Relaxed structures from a DFT study of Re on Al's site in Al2O3 (R-3c)

They can include metastable forms and reference structures, such as a clean host or a free molecule. Learned potentials proposed many of the starting structures, and made any amorphous part.

A periodic cell (Al75O114Re, charge +1, atomic moments summing to 2.9 μB), relaxed in r2SCAN:
190
Lattice="7.1392 9.6176 4.3319 11.8987 -1.3739 -4.3319 -4.7595 10.9915 -4.3319" pbc="T T T"
O 7.931 8.041 -7.617
O 5.378 9.721 -7.618
O 8.109 11.091 -7.617
Re 7.137 9.618 -6.712
Al 7.145 6.782 -6.259
Al 4.681 11.03 -6.26
Al 9.592 11.041 -6.26
O 8.79 4.236 -5.414
O 6.211 5.47 -5.409
O 10.974 5.501 -5.419
O 4.027 6.753 -5.415
O 8.789 6.762 -5.416
O 6.409 8.283 -5.365
O 1.657 8.355 -5.419
O 11.176 8.355 -5.415
O 3.841 9.616 -5.416
O 8.66 9.652 -5.365
O 1.653 10.879 -5.414
O 6.349 10.918 -5.364
O 11.195 10.887 -5.409
O 4.012 12.495 -5.409
O 8.787 12.474 -5.416
O 6.214 13.745 -5.415
O 10.975 13.738 -5.414
O 8.787 14.997 -5.419
Al 7.141 4.11 -4.564
Al 11.901 4.139 -4.579
Al 0.013 8.233 -4.579
Al 2.369 12.37 -4.564
Al 11.908 12.373 -4.564
Al 9.503 16.481 -4.579
Al 4.722 8.229 -4.546
Al 9.55 8.219 -4.546
Al 7.145 12.405 -4.546
Al 11.877 1.422 -4.126
Al 4.757 5.487 -4.086
Al 9.516 5.488 -4.09
Al -2.327 9.612 -4.127
Al 2.375 9.624 -4.09
Al 11.908 9.62 -4.086
Al 4.753 13.746 -4.086
Al 9.527 13.74 -4.09
Al 11.868 17.819 -4.126
Al 7.139 9.618 -3.975
O 8.036 0.009 -3.251
O 12.625 2.873 -3.257
O 10.441 4.122 -3.252
O 12.626 5.388 -3.253
O 0.733 6.98 -3.253
O -1.444 8.239 -3.257
O 0.729 9.507 -3.252
O -1.631 13.645 -3.252
O 10.248 15.224 -3.253
O 15.012 15.199 -3.252
O 8.058 16.484 -3.253
O 10.237 17.74 -3.257
O 10.241 1.254 -3.244
O 7.867 2.858 -3.249
O 5.682 4.119 -3.245
O 3.108 5.386 -3.25
O 7.867 5.384 -3.249
O 5.481 6.977 -3.243
O 10.247 6.976 -3.247
O 3.298 8.247 -3.247
O 8.066 8.239 -3.236
O 12.82 8.242 -3.25
O 5.481 9.505 -3.236
O 10.255 9.502 -3.243
O -1.655 11.113 -3.244
O 3.109 11.104 -3.249
O 7.871 11.11 -3.236
O 12.63 11.105 -3.245
O 0.921 12.367 -3.249
O 5.682 12.374 -3.243
O 10.442 12.365 -3.249
O 3.106 13.629 -3.245
O 7.873 13.63 -3.247
O 12.629 13.628 -3.249
O 5.49 15.225 -3.25
O 12.831 16.485 -3.244
Al 4.758 2.751 -2.408
Al 9.516 2.759 -2.405
Al 14.275 2.763 -2.414
Al -2.365 6.865 -2.414
Al 2.378 6.87 -2.406
Al 7.134 6.859 -2.396
Al 11.9 6.868 -2.406
Al 0.011 10.988 -2.405
Al 4.753 11.001 -2.396
Al 9.531 10.993 -2.396
Al 14.277 10.988 -2.408
Al 2.384 15.113 -2.408
Al 7.14 15.115 -2.406
Al 11.89 15.106 -2.405
Al 9.508 19.225 -2.414
Al 4.765 0.001 -1.933
Al 2.383 4.129 -1.933
Al 7.138 4.121 -1.922
Al 11.896 4.127 -1.93
Al 0.006 8.243 -1.929
Al 4.757 8.241 -1.908
Al 9.523 8.243 -1.908
Al 14.27 8.242 -1.933
Al 2.38 12.367 -1.921
Al 7.138 12.369 -1.908
Al 11.9 12.365 -1.922
Al 16.654 12.37 -1.933
Al -0.002 16.481 -1.933
Al 4.765 16.481 -1.933
Al 9.516 16.482 -1.93
O 4.038 1.487 -1.088
O 1.458 2.76 -1.1
O 6.216 2.75 -1.081
O -0.733 4.021 -1.088
O 4.031 4.014 -1.085
O 8.79 4.014 -1.084
O 1.651 5.611 -1.088
O 6.41 5.607 -1.082
O 11.167 5.608 -1.086
O 15.922 5.599 -1.088
O 3.836 6.869 -1.082
O 8.595 6.87 -1.08
O 13.353 6.868 -1.088
O 1.652 8.134 -1.086
O 6.411 8.134 -1.08
O 11.171 8.131 -1.082
O 15.919 8.126 -1.1
O 4.032 9.73 -1.08
O 8.788 9.729 -1.08
O 13.546 9.728 -1.086
O 1.461 10.99 -1.084
O 6.219 10.99 -1.08
O 10.977 10.991 -1.082
O 15.731 10.997 -1.088
O 4.031 12.254 -1.082
O 8.79 12.252 -1.08
O 13.548 12.252 -1.081
O 11.167 13.849 -1.084
O 1.653 13.851 -1.081
O 6.411 13.852 -1.082
O 3.84 15.111 -1.086
O 8.598 15.111 -1.086
O 1.648 16.368 -1.088
O 6.414 16.374 -1.088
O 4.041 17.967 -1.1
O 6.229 19.233 -1.088
Al 2.399 1.394 -0.27
Al 16.632 9.624 -0.27
Al 2.387 17.835 -0.27
Al 4.759 5.497 -0.243
Al 9.519 5.497 -0.243
Al 2.381 9.617 -0.243
Al 7.139 9.618 -0.233
Al 11.898 9.616 -0.243
Al 4.761 13.74 -0.243
Al 9.518 13.739 -0.243
Al 4.772 2.759 0.237
Al 2.378 6.872 0.237
Al 7.14 6.868 0.244
Al 11.898 6.867 0.237
Al 4.758 10.992 0.244
Al 9.52 10.993 0.244
Al 14.263 10.997 0.237
Al 2.383 15.097 0.237
Al 7.142 15.114 0.237
O 5.493 4.238 1.083
O 3.302 5.5 1.08
O 8.062 5.495 1.082
O 5.489 6.76 1.084
O 10.25 6.757 1.076
O 3.106 8.354 1.076
O 7.867 8.355 1.087
O 12.624 8.353 1.079
O 5.682 9.619 1.087
O 10.439 9.617 1.084
O 3.107 10.88 1.082
O 7.869 10.879 1.087
O 12.621 10.882 1.083
O 5.489 12.475 1.084
O 10.248 12.478 1.082
O 3.304 13.733 1.083
O 8.062 13.742 1.076
O 5.492 15 1.08
Al 4.755 8.245 1.911
Al 9.52 8.239 1.911
Al 7.143 12.369 1.911
Al 7.139 9.618 2.409
O 6.219 8.24 3.259
O 8.792 9.509 3.26
O 6.407 11.103 3.259

A periodic cell (Al75O114Re, charge +3, atomic moments summing to 1 μB), relaxed in r2SCAN:
190
Lattice="7.1392 9.6176 4.3319 11.8987 -1.3739 -4.3319 -4.7595 10.9915 -4.3319" pbc="T T T"
O 7.902 8.251 -7.621
O 5.498 9.669 -7.613
O 8.011 11.023 -7.581
Re 7.145 9.615 -6.683
Al 4.634 11.071 -6.254
Al 9.645 11.061 -6.251
Al 7.113 6.715 -6.219
O 8.777 4.259 -5.428
O 6.194 5.45 -5.395
O 10.962 5.516 -5.424
O 4.037 6.753 -5.425
O 8.766 6.801 -5.446
O 6.413 8.308 -5.383
O 1.673 8.357 -5.423
O 11.166 8.366 -5.426
O 3.872 9.619 -5.44
O 8.641 9.662 -5.405
O 1.674 10.879 -5.427
O 6.373 10.873 -5.413
O 11.208 10.887 -5.406
O 4.011 12.506 -5.403
O 8.772 12.452 -5.438
O 6.214 13.73 -5.424
O 10.965 13.722 -5.427
O 8.782 14.986 -5.423
Al 7.139 4.094 -4.553
Al 11.898 4.149 -4.586
Al 0.028 8.229 -4.587
Al 2.363 12.376 -4.557
Al 11.919 12.377 -4.559
Al 9.497 16.475 -4.586
Al 4.694 8.222 -4.536
Al 9.566 8.205 -4.531
Al 7.158 12.431 -4.528
Al 11.848 1.445 -4.157
Al -2.263 9.636 -4.175
Al 4.749 5.478 -4.077
Al 9.513 5.479 -4.09
Al 2.369 9.633 -4.092
Al 11.915 9.621 -4.082
Al 9.538 13.743 -4.093
Al 4.752 13.752 -4.082
Al 11.858 17.78 -4.148
Al 7.138 9.603 -3.863
O 8.074 -0.018 -3.265
O 7.872 2.85 -3.251
O 12.615 2.854 -3.261
O 10.44 4.116 -3.261
O 3.104 5.387 -3.251
O 7.866 5.382 -3.257
O 12.623 5.38 -3.258
O 0.724 6.989 -3.256
O 5.486 6.987 -3.257
O 10.243 6.97 -3.253
O 12.819 8.242 -3.252
O -1.46 8.267 -3.262
O 3.294 8.254 -3.252
O 0.724 9.512 -3.262
O 10.242 9.501 -3.26
O 3.109 11.107 -3.256
O 7.879 11.108 -3.255
O 0.917 12.37 -3.251
O 5.692 12.359 -3.263
O 10.445 12.365 -3.257
O -1.665 13.629 -3.267
O 12.634 13.637 -3.25
O 5.492 15.225 -3.251
O 10.254 15.227 -3.261
O 15.012 15.269 -3.263
O 8.066 16.485 -3.256
O 10.256 17.738 -3.259
O 10.237 1.231 -3.236
O 5.684 4.117 -3.241
O 8.069 8.223 -3.243
O 5.471 9.513 -3.249
O -1.662 11.132 -3.247
O 12.631 11.108 -3.245
O 3.108 13.629 -3.243
O 7.881 13.628 -3.249
O 12.864 16.496 -3.232
Al 4.762 2.749 -2.415
Al 9.515 2.772 -2.405
Al 14.263 2.77 -2.424
Al 7.131 6.843 -2.388
Al -2.355 6.88 -2.423
Al 2.372 6.869 -2.409
Al 11.904 6.865 -2.41
Al 0.027 10.988 -2.405
Al 4.742 11.01 -2.391
Al 9.544 10.997 -2.394
Al 14.277 10.992 -2.414
Al 2.381 15.11 -2.415
Al 7.141 15.12 -2.409
Al 11.875 15.093 -2.403
Al 9.509 19.21 -2.423
Al 4.788 0.002 -1.953
Al 2.379 4.131 -1.933
Al 7.137 4.118 -1.916
Al 11.892 4.126 -1.934
Al 4.748 8.237 -1.898
Al 9.53 8.236 -1.896
Al 14.273 8.239 -1.934
Al 0.008 8.252 -1.932
Al 2.38 12.371 -1.917
Al 7.138 12.378 -1.896
Al 11.903 12.363 -1.918
Al 16.647 12.387 -1.946
Al -0.014 16.468 -1.949
Al 4.768 16.487 -1.933
Al 9.517 16.477 -1.934
O 4.06 1.483 -1.098
O 1.445 2.745 -1.081
O 6.218 2.751 -1.081
O -0.742 4.026 -1.096
O 4.024 4.005 -1.083
O 8.792 4.016 -1.085
O 1.643 5.611 -1.091
O 6.408 5.607 -1.084
O 11.169 5.606 -1.09
O 15.928 5.588 -1.092
O 3.832 6.867 -1.086
O 8.594 6.868 -1.08
O 13.359 6.863 -1.091
O 1.65 8.135 -1.09
O 6.411 8.137 -1.091
O 11.175 8.129 -1.087
O 15.941 8.119 -1.082
O 4.033 9.732 -1.083
O 8.786 9.727 -1.092
O 13.56 9.725 -1.084
O 1.463 10.988 -1.086
O 6.221 10.989 -1.092
O 10.979 10.988 -1.087
O 15.731 11.012 -1.094
O 8.79 12.25 -1.085
O 13.549 12.249 -1.081
O 4.033 12.259 -1.086
O 11.161 13.846 -1.085
O 1.657 13.852 -1.081
O 6.408 13.858 -1.087
O 3.835 15.129 -1.078
O 8.596 15.113 -1.088
O 1.633 16.354 -1.096
O 6.415 16.383 -1.089
O 4.035 17.997 -1.077
O 6.245 19.238 -1.106
Al 2.441 1.404 -0.311
Al 4.754 5.494 -0.251
Al 11.905 9.614 -0.254
Al 16.622 9.646 -0.307
Al 2.366 17.798 -0.324
Al 9.521 5.497 -0.243
Al 2.381 9.616 -0.244
Al 7.139 9.618 -0.24
Al 4.759 13.747 -0.249
Al 9.514 13.739 -0.244
Al 4.778 2.763 0.231
Al 2.376 6.872 0.233
Al 7.141 6.866 0.243
Al 11.901 6.865 0.232
Al 4.756 10.994 0.243
Al 9.523 10.995 0.24
Al 14.264 10.994 0.229
Al 2.383 15.099 0.233
Al 7.141 15.116 0.235
O 5.486 4.235 1.079
O 3.297 5.497 1.074
O 8.063 5.501 1.091
O 5.49 6.758 1.081
O 10.25 6.757 1.077
O 3.107 8.354 1.078
O 7.867 8.358 1.087
O 12.632 8.351 1.072
O 5.685 9.619 1.088
O 10.444 9.62 1.077
O 3.112 10.879 1.087
O 7.869 10.878 1.085
O 12.632 10.877 1.077
O 5.486 12.48 1.078
O 10.245 12.476 1.086
O 3.303 13.748 1.082
O 8.06 13.742 1.077
O 5.488 15.012 1.075
Al 4.754 8.241 1.892
Al 9.527 8.243 1.88
Al 7.137 12.372 1.889
Al 7.141 9.622 2.393
O 6.233 8.234 3.269
O 8.799 9.529 3.266
O 6.401 11.101 3.263

A periodic cell (Al31O48Re, charge +4), relaxed in HSE06:
80
Lattice="-4.7595 -8.2436 0 -9.5189 0 0 -4.7595 -2.7479 -8.6638" pbc="T T T"
Al -9.591 -8.159 -8.498
Al -7.173 -4.229 -8.497
Al -11.785 -4.102 -8.497
Al -14.275 -8.246 -8.434
O -8.728 -9.655 -7.563
O -13.327 -9.637 -7.595
O -15.955 -8.368 -7.596
O -11.189 -8.39 -7.569
O -8.811 -6.767 -7.597
O -13.545 -6.726 -7.597
O -10.97 -5.474 -7.597
O -6.172 -5.498 -7.571
O -8.769 -4.248 -7.596
O -13.511 -4.1 -7.563
O -6.31 -2.724 -7.565
O -11.188 -2.599 -7.571
Al -7.182 -6.871 -6.75
Al -11.874 -6.833 -6.75
Al -9.494 -2.787 -6.749
Re -4.754 -2.75 -6.666
Al -9.517 -5.497 -6.256
Al -16.483 -9.549 -6.225
Al -12.04 -9.506 -6.224
Al -14.302 -5.681 -6.224
O -7.892 -8.177 -5.453
O -12.649 -5.567 -5.451
O -8.009 -2.752 -5.454
O -14.93 -9.735 -5.399
O -10.284 -9.745 -5.419
O -12.661 -8.07 -5.4
O -15.237 -6.935 -5.399
O -10.453 -6.867 -5.426
O -7.861 -5.625 -5.426
O -10.236 -4.001 -5.426
O -5.461 -4.043 -5.43
O -12.804 -2.711 -5.428
Al -14.276 -8.245 -4.51
Al -9.498 -8.174 -4.542
Al -11.845 -4.173 -4.542
Al -7.207 -4.144 -4.542
Al -11.902 -6.88 -4.078
Al -7.126 -6.871 -4.077
Al -9.522 -2.74 -4.077
Al -4.76 -2.746 -3.816
O -10.959 -8.252 -3.266
O -8.77 -6.983 -3.251
O -11.178 -5.399 -3.251
O -6.41 -5.368 -3.267
O -8.603 -4.108 -3.251
O -3.833 -4.147 -3.256
O -11.181 -2.87 -3.265
O -6.432 -2.853 -3.252
O -4.006 -1.247 -3.253
O -6.211 -8.247 -3.234
O -13.55 -6.984 -3.234
O -8.788 -1.259 -3.234
Al -9.517 -5.498 -2.434
Al -4.774 -5.521 -2.425
Al -2.347 -1.378 -2.424
Al -7.15 -1.35 -2.425
Al -14.276 -8.244 -1.907
Al -9.488 -8.24 -1.921
Al -11.907 -4.151 -1.921
Al -7.156 -4.1 -1.921
O -7.835 -8.372 -1.063
O -12.619 -8.335 -1.05
O -10.201 -6.763 -1.097
O -5.51 -6.766 -1.051
O -12.846 -5.517 -1.064
O -8.079 -5.457 -1.096
O -10.27 -4.274 -1.096
O -5.5 -4.218 -1.11
O -3.114 -2.66 -1.11
O -7.871 -2.606 -1.063
O -10.421 -1.392 -1.05
O -5.657 -1.372 -1.11
Al -11.818 -6.849 -0.331
Al -7.194 -6.815 -0.328
Al -9.538 -2.829 -0.331
Al -4.757 -2.749 -0.246

A periodic cell (Al31O48Re, charge +3, net moment 1 μB), relaxed in HSE06:
80
Lattice="-4.7595 -8.2436 0 -9.5189 0 0 -4.7595 -2.7479 -8.6638" pbc="T T T"
Al -9.568 -8.186 -8.48
Al -7.167 -4.195 -8.469
Al -11.791 -4.104 -8.497
Al -14.271 -8.242 -8.431
O -13.343 -9.628 -7.59
O -8.655 -9.605 -7.569
O -15.936 -8.355 -7.591
O -11.183 -8.379 -7.569
O -8.806 -6.763 -7.593
O -13.546 -6.72 -7.589
O -10.975 -5.477 -7.594
O -6.174 -5.492 -7.567
O -8.781 -4.247 -7.591
O -13.526 -4.107 -7.606
O -6.382 -2.689 -7.599
O -11.177 -2.61 -7.58
Al -7.174 -6.868 -6.748
Al -11.878 -6.842 -6.749
Al -9.504 -2.778 -6.746
Re -4.746 -2.756 -6.684
Al -9.519 -5.496 -6.257
Al -16.529 -9.555 -6.243
Al -12.016 -9.535 -6.246
Al -14.307 -5.653 -6.212
O -10.274 -9.752 -5.422
O -14.957 -9.734 -5.405
O -7.886 -8.159 -5.438
O -12.652 -8.089 -5.407
O -15.233 -6.926 -5.398
O -10.452 -6.869 -5.424
O -12.647 -5.574 -5.445
O -7.866 -5.622 -5.423
O -10.243 -4.004 -5.424
O -5.48 -4.05 -5.395
O -12.789 -2.707 -5.415
O -8.03 -2.748 -5.439
Al -14.277 -8.252 -4.525
Al -9.5 -8.187 -4.545
Al -11.857 -4.161 -4.544
Al -7.198 -4.141 -4.549
Al -11.901 -6.878 -4.084
Al -7.13 -6.874 -4.078
Al -9.523 -2.743 -4.083
Al -4.759 -2.764 -3.871
O -10.961 -8.255 -3.269
O -11.174 -5.397 -3.253
O -6.412 -5.375 -3.26
O -11.177 -2.869 -3.258
O -4.015 -1.259 -3.256
O -6.212 -8.25 -3.238
O -13.549 -6.985 -3.243
O -8.775 -6.985 -3.25
O -8.602 -4.113 -3.249
O -3.829 -4.146 -3.244
O -6.427 -2.856 -3.249
O -8.789 -1.261 -3.24
Al -9.516 -5.5 -2.426
Al -4.77 -5.521 -2.418
Al -7.148 -1.357 -2.426
Al -2.354 -1.378 -2.415
Al -14.275 -8.244 -1.913
Al -9.496 -8.241 -1.922
Al -11.903 -4.144 -1.92
Al -7.15 -4.112 -1.918
O -7.847 -8.37 -1.074
O -12.613 -8.339 -1.067
O -10.215 -6.762 -1.095
O -5.498 -6.762 -1.069
O -12.834 -5.51 -1.071
O -8.07 -5.474 -1.086
O -10.26 -4.267 -1.094
O -5.495 -4.226 -1.099
O -3.106 -2.654 -1.094
O -7.869 -2.614 -1.069
O -10.425 -1.389 -1.063
O -5.658 -1.378 -1.109
Al -11.838 -6.85 -0.303
Al -7.169 -6.842 -0.298
Al -9.536 -2.811 -0.317
Al -4.752 -2.754 -0.244

A periodic cell (Al31O48Re, charge +2, net moment 2 μB), relaxed in HSE06:
80
Lattice="-4.7595 -8.2436 0 -9.5189 0 0 -4.7595 -2.7479 -8.6638" pbc="T T T"
Al -9.552 -8.193 -8.466
Al -7.164 -4.188 -8.471
Al -11.837 -4.119 -8.466
Al -14.277 -8.245 -8.429
O -13.35 -9.625 -7.585
O -8.612 -9.59 -7.62
O -15.932 -8.354 -7.586
O -11.175 -8.379 -7.571
O -13.541 -6.76 -7.587
O -8.795 -6.757 -7.59
O -10.967 -5.492 -7.591
O -6.193 -5.497 -7.575
O -13.503 -4.247 -7.618
O -8.783 -4.242 -7.591
O -6.422 -2.683 -7.609
O -11.179 -2.619 -7.572
Al -11.879 -6.855 -6.745
Al -7.157 -6.865 -6.746
Al -9.509 -2.772 -6.747
Re -4.765 -2.747 -6.7
Al -14.278 -5.606 -6.254
Al -9.516 -5.497 -6.259
Al -16.554 -9.568 -6.248
Al -11.99 -9.552 -6.241
O -14.968 -9.732 -5.407
O -10.291 -9.713 -5.379
O -7.876 -8.151 -5.431
O -12.645 -8.1 -5.405
O -15.215 -6.899 -5.408
O -10.445 -6.867 -5.42
O -12.632 -5.594 -5.429
O -7.863 -5.615 -5.421
O -5.474 -4.051 -5.393
O -10.241 -4.007 -5.422
O -8.038 -2.751 -5.433
O -12.794 -2.722 -5.394
Al -9.505 -8.197 -4.551
Al -11.864 -4.157 -4.552
Al -14.277 -8.243 -4.541
Al -7.182 -4.135 -4.549
Al -11.9 -6.875 -4.085
Al -7.13 -6.87 -4.087
Al -9.52 -2.744 -4.086
Al -4.762 -2.743 -3.916
O -10.967 -8.245 -3.253
O -8.779 -6.98 -3.251
O -11.172 -5.39 -3.251
O -6.41 -5.376 -3.256
O -8.6 -4.117 -3.253
O -11.174 -2.865 -3.257
O -6.213 -8.245 -3.246
O -13.55 -6.982 -3.244
O -3.834 -4.132 -3.248
O -6.422 -2.859 -3.243
O -8.788 -1.26 -3.247
O -4.018 -1.252 -3.244
Al -9.517 -5.496 -2.418
Al -4.764 -5.512 -2.415
Al -7.148 -1.361 -2.414
Al -2.359 -1.372 -2.416
Al -14.276 -8.245 -1.92
Al -9.508 -8.24 -1.919
Al -11.896 -4.133 -1.921
Al -7.146 -4.117 -1.92
O -7.856 -8.364 -1.08
O -12.621 -8.349 -1.076
O -10.229 -6.759 -1.088
O -5.498 -6.763 -1.073
O -12.828 -5.501 -1.083
O -8.069 -5.484 -1.09
O -10.252 -4.25 -1.089
O -5.492 -4.23 -1.093
O -7.863 -2.631 -1.086
O -3.112 -2.649 -1.096
O -10.434 -1.385 -1.077
O -5.67 -1.374 -1.093
Al -11.864 -6.86 -0.285
Al -7.167 -6.847 -0.285
Al -9.517 -2.782 -0.284
Al -4.759 -2.75 -0.242

A periodic cell (Al31O48Re, charge +1, net moment 3 μB), relaxed in HSE06:
80
Lattice="-4.7595 -8.2436 0 -9.5189 0 0 -4.7595 -2.7479 -8.6638" pbc="T T T"
Al -9.536 -8.205 -8.455
Al -7.162 -4.159 -8.455
Al -11.853 -4.126 -8.455
Al -14.276 -8.245 -8.429
O -13.372 -9.616 -7.583
O -8.553 -9.533 -7.616
O -11.171 -8.367 -7.578
O -15.915 -8.341 -7.583
O -13.541 -6.776 -7.583
O -8.79 -6.75 -7.59
O -10.966 -5.5 -7.59
O -6.202 -5.495 -7.578
O -13.492 -4.313 -7.615
O -8.794 -4.239 -7.59
O -11.176 -2.627 -7.578
O -6.503 -2.643 -7.616
Al -11.883 -6.865 -6.745
Al -7.149 -6.863 -6.745
Al -9.518 -2.764 -6.745
Re -4.756 -2.75 -6.708
Al -16.585 -9.572 -6.26
Al -11.972 -9.581 -6.26
Al -14.271 -5.582 -6.26
Al -9.517 -5.497 -6.262
O -14.982 -9.73 -5.409
O -10.3 -9.699 -5.376
O -12.639 -8.115 -5.409
O -7.87 -8.138 -5.419
O -15.208 -6.892 -5.409
O -10.442 -6.868 -5.419
O -12.626 -5.605 -5.419
O -7.867 -5.615 -5.419
O -5.487 -4.075 -5.376
O -10.241 -4.011 -5.42
O -8.054 -2.751 -5.419
O -12.764 -2.718 -5.376
Al -14.276 -8.245 -4.551
Al -9.51 -8.209 -4.556
Al -11.868 -4.147 -4.556
Al -7.172 -4.136 -4.556
Al -11.9 -6.874 -4.089
Al -7.133 -6.873 -4.089
Al -9.517 -2.745 -4.089
Al -4.757 -2.749 -3.98
O -8.786 -6.98 -3.253
O -11.167 -5.387 -3.253
O -8.597 -4.123 -3.254
O -10.973 -8.242 -3.247
O -6.212 -8.245 -3.246
O -13.548 -6.983 -3.245
O -6.411 -5.385 -3.247
O -3.829 -4.127 -3.247
O -11.165 -2.862 -3.246
O -6.414 -2.864 -3.246
O -8.789 -1.26 -3.246
O -4.027 -1.256 -3.246
Al -9.517 -5.497 -2.414
Al -4.756 -5.506 -2.413
Al -7.146 -1.372 -2.413
Al -2.369 -1.37 -2.413
Al -14.276 -8.245 -1.916
Al -9.519 -8.241 -1.924
Al -11.892 -4.124 -1.924
Al -7.14 -4.127 -1.924
O -12.625 -8.356 -1.074
O -7.872 -8.361 -1.097
O -10.241 -6.757 -1.09
O -5.488 -6.761 -1.074
O -12.819 -5.49 -1.097
O -8.064 -5.495 -1.089
O -10.245 -4.242 -1.089
O -5.486 -4.232 -1.091
O -7.86 -2.642 -1.098
O -3.11 -2.642 -1.091
O -10.437 -1.376 -1.074
O -5.675 -1.377 -1.091
Al -11.882 -6.857 -0.269
Al -7.157 -6.866 -0.269
Al -9.511 -2.769 -0.269
Al -4.757 -2.749 -0.242

A periodic cell (Al31O48Re, net moment 2 μB), relaxed in HSE06:
80
Lattice="-4.7595 -8.2436 0 -9.5189 0 0 -4.7595 -2.7479 -8.6638" pbc="T T T"
Al -14.274 -8.248 -8.424
Al -9.522 -8.219 -8.434
Al -7.159 -4.151 -8.449
Al -11.867 -4.125 -8.446
O -13.376 -9.611 -7.58
O -8.509 -9.495 -7.635
O -11.168 -8.361 -7.578
O -15.898 -8.331 -7.582
O -13.541 -6.797 -7.581
O -8.783 -6.741 -7.588
O -10.963 -5.505 -7.59
O -6.209 -5.492 -7.58
O -13.47 -4.377 -7.644
O -8.798 -4.236 -7.589
O -11.165 -2.631 -7.583
O -6.537 -2.635 -7.636
Al -11.892 -6.869 -6.745
Al -7.136 -6.865 -6.743
Al -9.517 -2.752 -6.745
Re -4.769 -2.763 -6.711
Al -16.623 -9.59 -6.279
Al -11.932 -9.598 -6.259
Al -14.267 -5.529 -6.268
Al -9.517 -5.496 -6.264
O -14.995 -9.73 -5.414
O -12.634 -8.122 -5.409
O -7.865 -8.132 -5.415
O -15.202 -6.882 -5.412
O -10.442 -6.86 -5.416
O -12.622 -5.607 -5.415
O -7.871 -5.615 -5.415
O -10.242 -4.011 -5.418
O -8.058 -2.751 -5.416
O -12.76 -2.724 -5.362
O -10.308 -9.671 -5.335
O -5.504 -4.109 -5.326
Al -14.278 -8.243 -4.566
Al -9.512 -8.212 -4.561
Al -11.877 -4.139 -4.559
Al -7.167 -4.136 -4.555
Al -11.901 -6.872 -4.092
Al -7.131 -6.872 -4.093
Al -9.518 -2.743 -4.095
Al -4.772 -2.746 -4.027
O -8.789 -6.978 -3.255
O -11.165 -5.383 -3.256
O -8.601 -4.127 -3.258
O -8.79 -1.26 -3.251
O -10.98 -8.233 -3.233
O -6.213 -8.245 -3.248
O -13.549 -6.982 -3.248
O -6.418 -5.396 -3.228
O -3.831 -4.118 -3.243
O -11.16 -2.859 -3.241
O -6.416 -2.867 -3.237
O -4.032 -1.258 -3.243
Al -9.518 -5.497 -2.41
Al -4.752 -5.501 -2.407
Al -7.146 -1.378 -2.41
Al -2.377 -1.368 -2.413
Al -14.276 -8.246 -1.916
Al -9.525 -8.243 -1.928
Al -11.892 -4.117 -1.928
Al -7.134 -4.133 -1.926
O -12.625 -8.361 -1.08
O -7.879 -8.359 -1.109
O -10.245 -6.756 -1.09
O -5.483 -6.762 -1.075
O -12.811 -5.483 -1.112
O -8.064 -5.501 -1.089
O -10.242 -4.238 -1.093
O -5.483 -4.236 -1.084
O -7.856 -2.654 -1.117
O -3.111 -2.638 -1.088
O -10.44 -1.378 -1.08
O -5.677 -1.379 -1.087
Al -11.893 -6.853 -0.259
Al -7.153 -6.874 -0.26
Al -9.498 -2.768 -0.259
Al -4.759 -2.751 -0.239

A periodic cell (Al31O48Re, charge -1, net moment 1 μB), relaxed in HSE06:
80
Lattice="-4.7595 -8.2436 0 -9.5189 0 0 -4.7595 -2.7479 -8.6638" pbc="T T T"
Al -14.272 -8.244 -8.422
Al -9.521 -8.234 -8.429
Al -11.873 -4.119 -8.444
Al -7.146 -4.131 -8.43
O -8.483 -9.467 -7.66
O -13.462 -4.391 -7.659
O -13.385 -9.604 -7.582
O -15.885 -8.325 -7.585
O -11.172 -8.345 -7.587
O -13.543 -6.797 -7.585
O -8.782 -6.74 -7.59
O -10.963 -5.505 -7.592
O -6.214 -5.495 -7.581
O -8.801 -4.235 -7.587
O -11.156 -2.634 -7.592
O -6.565 -2.616 -7.639
Al -11.904 -6.867 -6.746
Al -7.129 -6.874 -6.742
Al -9.518 -2.743 -6.742
Re -4.738 -2.771 -6.647
Al -16.664 -9.616 -6.29
Al -11.908 -9.614 -6.275
Al -14.277 -5.478 -6.266
Al -9.518 -5.497 -6.268
O -14.995 -9.727 -5.42
O -12.636 -8.124 -5.415
O -7.869 -8.132 -5.417
O -15.203 -6.884 -5.416
O -10.445 -6.855 -5.415
O -12.622 -5.606 -5.416
O -7.884 -5.625 -5.411
O -10.234 -4.016 -5.415
O -8.064 -2.751 -5.413
O -10.334 -9.632 -5.32
O -5.547 -4.174 -5.268
O -12.673 -2.71 -5.302
Al -14.281 -8.244 -4.579
Al -9.516 -8.215 -4.561
Al -11.87 -4.14 -4.553
Al -7.182 -4.143 -4.551
Al -11.905 -6.874 -4.099
Al -7.131 -6.878 -4.097
Al -4.773 -2.768 -4.106
Al -9.519 -2.738 -4.099
O -6.215 -8.251 -3.25
O -13.553 -6.982 -3.253
O -8.791 -6.979 -3.257
O -11.16 -5.386 -3.26
O -8.605 -4.129 -3.259
O -8.789 -1.258 -3.252
O -10.986 -8.223 -3.225
O -6.433 -5.414 -3.205
O -3.826 -4.117 -3.243
O -11.14 -2.862 -3.216
O -6.414 -2.87 -3.24
O -4.042 -1.265 -3.247
Al -9.518 -5.499 -2.406
Al -4.75 -5.495 -2.412
Al -7.141 -1.384 -2.417
Al -2.386 -1.372 -2.413
Al -14.276 -8.246 -1.908
Al -9.528 -8.248 -1.934
Al -11.891 -4.109 -1.931
Al -7.128 -4.136 -1.929
O -12.619 -8.361 -1.089
O -7.885 -8.357 -1.118
O -10.246 -6.756 -1.094
O -5.481 -6.758 -1.081
O -12.804 -5.476 -1.13
O -8.064 -5.502 -1.089
O -10.239 -4.237 -1.093
O -5.48 -4.235 -1.084
O -7.855 -2.659 -1.127
O -3.109 -2.634 -1.084
O -10.442 -1.375 -1.079
O -5.677 -1.381 -1.087
Al -7.149 -6.88 -0.253
Al -11.897 -6.845 -0.259
Al -9.493 -2.762 -0.254
Al -4.755 -2.751 -0.239
